Tetragonal CrRh6Au from first principles

This crystal was modelled from CrRh6Pt (P4/mmm) by replacing Pt by Au.

How was it computed?
The geometry is from PBEsol (our DFT code, 420 eV cutoff) under symmetry constraints. Values from the machine-learned potential SevenNet-l3i5 and r2SCAN (our DFT code) follow a separate relaxation.

Computing times, on virtual CPUs of a shared AMD EPYC server
Method | k-points | One run
PBEsol (our DFT code) | 10×10×5 | 80 s on 1 CPU
r2SCAN (our DFT code) | 10×10×5 | 69 s on 1 CPU
MS-PBEl (VASP) | 10×10×5 | not given
SevenNet-l3i5 | n/a | under 1 s on 1 CPU
PBEsol+DMFT (w2dynamics) | 12×12×6 | not given
One run is the wall time to compute the 8-atom cell from scratch, at fixed geometry with those k-points, plus any analysis of its bands, orbitals and charges, which differs between methods. DMFT's k-points and times are for primitive cells, which can have fewer atoms, and one run covers its bands and all the iterations of its loop.

The density of states is a broadened average over interpolated bands, and can be 20% or more from the value at the Fermi level itself. The spins were started parallel, and another order may lie lower.

What does the calculation predict?
Property | Method and value
Formation energy (eV/atom) | PBEsol gives −0.009, SevenNet-l3i5 gives −0.031, r2SCAN gives −0.010
Spin moment per atom (μB) | PBEsol gives 0.04, r2SCAN gives 0.10
Volume per atom (Å³) | PBEsol gives 13.64, SevenNet-l3i5 gives 14.50, r2SCAN gives 14.05
Bulk modulus (GPa) | PBEsol gives 270, SevenNet-l3i5 gives 252, r2SCAN gives 235
Density of states at E_F (states/eV per atom) | PBEsol gives 1.04, r2SCAN gives 1.03

It has no band gap in PBEsol, and the states at the Fermi level are mainly Rh d. The hybrid HSE06 in our DFT code has no result, as its electronic state failed the program's own checks. The hybrid HSEsol in our DFT code has no result, as its electronic state failed the program's own checks. Dynamical mean-field theory (PBEsol+DMFT in w2dynamics; U = 4.5 eV and J = 0.7 eV on Cr d; U = 4.5 eV and J = 0.67 eV on Rh d) describes the paramagnet at 600 K. Such results depend on U and J. The paramagnet is a Fermi liquid. It has a mass enhancement of 1.3 and unscreened d moments of up to 0.8 μB.

What is known of its stability?
At 0 K, PBEsol finds no imaginary vibration at the zone centre.

Where are the atoms?
data_CrRh6Au
_symmetry_space_group_name_H-M 'P4/mmm'
_symmetry_Int_Tables_number 123
_cell_length_a 3.783
_cell_length_b 3.783
_cell_length_c 7.624
_cell_angle_alpha 90
_cell_angle_beta 90
_cell_angle_gamma 90
loop_
_atom_site_label
_atom_site_fract_x
_atom_site_fract_y
_atom_site_fract_z
Cr1 0 0 0
Rh1 0.5 0.5 0
Rh2 0.5 0.5 0.5
Rh3 0 0.5 0.2349
Au1 0 0 0.5